Relaxed structures: Hf4AlN3

Biaxial strain was applied to Hf4AlN3 in the (0001) plane. Positive strain is tensile. The atoms and the rest of the lattice relaxed, so that the only stress is the imposed one.

Hf4AlN3 (P63/mmc), +0.5% biaxial strain in the (0001) plane, relaxed in PBE (VASP):
{"group": "P6_3/mmc", "cell": {"a": 3.212, "c": 24.723}, "sites": [["Al", "2c", "1/3", "2/3", 0.25], ["Hf", "4e", 0, 0, 0.1573], ["Hf", "4f", "1/3", "2/3", 0.0546], ["N", "2a", 0, 0, 0], ["N", "4f", "1/3", "2/3", 0.6051]]}

Hf4AlN3 (P63/mmc), +1% biaxial strain in the (0001) plane, relaxed in PBE (VASP):
{"group": "P6_3/mmc", "cell": {"a": 3.228, "c": 24.637}, "sites": [["Al", "2c", "1/3", "2/3", 0.25], ["Hf", "4e", 0, 0, 0.1573], ["Hf", "4f", "1/3", "2/3", 0.0546], ["N", "2a", 0, 0, 0], ["N", "4f", "1/3", "2/3", 0.6051]]}

Hf4AlN3 (P63/mmc), +1.5% biaxial strain in the (0001) plane, relaxed in PBE (VASP):
{"group": "P6_3/mmc", "cell": {"a": 3.244, "c": 24.554}, "sites": [["Al", "2c", "1/3", "2/3", 0.25], ["Hf", "4e", 0, 0, 0.1572], ["Hf", "4f", "1/3", "2/3", 0.0546], ["N", "2a", 0, 0, 0], ["N", "4f", "1/3", "2/3", 0.605]]}

Hf4AlN3 (P63/mmc), +1.5% biaxial strain in the (0001) plane, other dimensions held, relaxed in PBE (VASP):
{"group": "P6_3/mmc", "cell": {"a": 3.244, "c": 24.821}, "sites": [["Al", "2c", "1/3", "2/3", 0.25], ["Hf", "4e", 0, 0, 0.1567], ["Hf", "4f", "1/3", "2/3", 0.0545], ["N", "2a", 0, 0, 0], ["N", "4f", "1/3", "2/3", 0.6047]]}
